Relaxed structures: SiC

Biaxial strain was applied to SiC in the (10-10) plane. Positive strain is tensile. The atoms and the rest of the lattice relaxed, so that the only stress is the imposed one.

SiC (P63mc), +1.5% biaxial strain in the (10-10) plane, relaxed in PBE (VASP):
{"group": "Cmc2_1", "cell": {"a": 3.137, "b": 5.331, "c": 5.149}, "sites": [["C", "4a", 0, 0.3318, 0.375], ["Si", "4a", 0, 0.3332, 0]]}

SiC (P63mc), +3% biaxial strain in the (10-10) plane, relaxed in PBEsol (Quantum ESPRESSO):
{"group": "Cmc2_1", "cell": {"a": 3.168, "b": 5.279, "c": 5.198}, "sites": [["C", "4a", 0, 0.3302, 0.3747], ["Si", "4a", 0, 0.333, 0.0003]]}

SiC (P63mc), +3% biaxial strain in the (10-10) plane, relaxed in PBE (VASP):
{"group": "Cmc2_1", "cell": {"a": 3.184, "b": 5.31, "c": 5.225}, "sites": [["C", "4a", 0, 0.3304, 0.3748], ["Si", "4a", 0, 0.3331, 0.0002]]}

SiC (P63mc), +4.5% biaxial strain in the (10-10) plane, relaxed in PBEsol (Quantum ESPRESSO):
{"group": "Cmc2_1", "cell": {"a": 3.214, "b": 5.258, "c": 5.274}, "sites": [["C", "4a", 0, 0.329, 0.3745], ["Si", "4a", 0, 0.3329, 0.0005]]}

SiC (P63mc), +4.5% biaxial strain in the (10-10) plane, relaxed in PBE (VASP):
{"group": "Cmc2_1", "cell": {"a": 3.23, "b": 5.291, "c": 5.301}, "sites": [["C", "4a", 0, 0.3293, 0.1253], ["Si", "4a", 0, 0.3331, 0.4997]]}

SiC (P63mc), +4.5% biaxial strain in the (10-10) plane, other dimensions held, relaxed in PBEsol (Quantum ESPRESSO):
{"group": "Cmc2_1", "cell": {"a": 3.214, "b": 5.327, "c": 5.274}, "sites": [["C", "4a", 0, 0.3302, 0.3748], ["Si", "4a", 0, 0.3331, 0.0002]]}

SiC (P63mc), +4.5% biaxial strain in the (10-10) plane, other dimensions held, relaxed in PBE (VASP):
{"group": "Cmc2_1", "cell": {"a": 3.23, "b": 5.354, "c": 5.301}, "sites": [["C", "4a", 0, 0.3303, 0.125], ["Si", "4a", 0, 0.3332, 0.5]]}
